Relaxed structures: Ga6P3As2Sb

One point defect at a time was put into Ga6P3As2Sb: Ga-on-P antisite (site 2 of 3); Ga vacancy (next to 4 P); Ga vacancy (next to 1 As and 3 P). The perfect cell has 36 atoms. Its lattice was held, and the atoms relaxed.

Ga6P3As2Sb (P3m1), relaxed in PBE (VASP):
{"group": "P3m1", "cell": {"a": 4.033, "c": 19.806}, "sites": [["As", "1a", 0, 0, 0.373], ["As", "1c", "2/3", "1/3", 0.2052], ["Ga", "1a", 0, 0, 0.0047], ["Ga", "1a", 0, 0, 0.4985], ["Ga", "1b", "1/3", "2/3", 0.1626], ["Ga", "1b", "1/3", "2/3", 0.6553], ["Ga", "1c", "2/3", "1/3", 0.3304], ["Ga", "1c", "2/3", "1/3", 0.847], ["P", "1a", 0, 0, 0.8838], ["P", "1b", "1/3", "2/3", 0.0421], ["P", "1b", "1/3", "2/3", 0.536], ["Sb", "1c", "2/3", "1/3", 0.7114]]}

A neutral Ga-on-P antisite (site 2 of 3) in Ga6P3As2Sb (P3m1), 36-atom cell, spin-polarized, relaxed in PBE (VASP):
{"group": "P31m", "cell": {"a": 6.986, "c": 19.806}, "sites": [["As", "3c", 0, 0.3326, 0.2047], ["As", "3c", 0, 0.6634, 0.3723], ["Ga", "1a", 0, 0, 0.1626], ["Ga", "1a", 0, 0, 0.5311], ["Ga", "1a", 0, 0, 0.6542], ["Ga", "2b", "1/3", "2/3", 0.1631], ["Ga", "2b", "1/3", "2/3", 0.6536], ["Ga", "3c", 0, 0.3308, 0.3303], ["Ga", "3c", 0, 0.3353, 0.8479], ["Ga", "3c", 0, 0.6608, 0.4991], ["Ga", "3c", 0, 0.6668, 0.0055], ["P", "1a", 0, 0, 0.0423], ["P", "2b", "1/3", "2/3", 0.0424], ["P", "2b", "1/3", "2/3", 0.5342], ["P", "3c", 0, 0.6682, 0.8848], ["Sb", "3c", 0, 0.3326, 0.713]]}

A neutral Ga vacancy (next to 4 P) in Ga6P3As2Sb (P3m1), 36-atom cell, spin-polarized, relaxed in PBE (VASP):
{"group": "P31m", "cell": {"a": 6.986, "c": 19.806}, "sites": [["As", "1a", 0, 0, 0.3714], ["As", "2b", "1/3", "2/3", 0.3715], ["As", "3c", 0, 0.6676, 0.2025], ["Ga", "1a", 0, 0, 0.4974], ["Ga", "2b", "1/3", "2/3", 0.0083], ["Ga", "2b", "1/3", "2/3", 0.4974], ["Ga", "3c", 0, 0.3324, 0.1566], ["Ga", "3c", 0, 0.3329, 0.6558], ["Ga", "3c", 0, 0.6663, 0.3278], ["Ga", "3c", 0, 0.675, 0.8539], ["P", "1a", 0, 0, 0.895], ["P", "2b", "1/3", "2/3", 0.8854], ["P", "3c", 0, 0.3304, 0.0383], ["P", "3c", 0, 0.3336, 0.5358], ["Sb", "3c", 0, 0.6675, 0.7147]]}

A neutral Ga vacancy (next to 1 As and 3 P) in Ga6P3As2Sb (P3m1), 36-atom cell, spin-polarized, relaxed in PBE (VASP):
{"group": "P31m", "cell": {"a": 6.986, "c": 19.806}, "sites": [["As", "1a", 0, 0, 0.3905], ["As", "2b", "1/3", "2/3", 0.3735], ["As", "3c", 0, 0.6681, 0.208], ["Ga", "1a", 0, 0, 0.0058], ["Ga", "2b", "1/3", "2/3", 0.0054], ["Ga", "2b", "1/3", "2/3", 0.5009], ["Ga", "3c", 0, 0.3336, 0.1651], ["Ga", "3c", 0, 0.3351, 0.6456], ["Ga", "3c", 0, 0.6668, 0.8456], ["Ga", "3c", 0, 0.6803, 0.3352], ["P", "1a", 0, 0, 0.8839], ["P", "2b", "1/3", "2/3", 0.8835], ["P", "3c", 0, 0.3275, 0.5295], ["P", "3c", 0, 0.3339, 0.0433], ["Sb", "3c", 0, 0.6701, 0.7092]]}
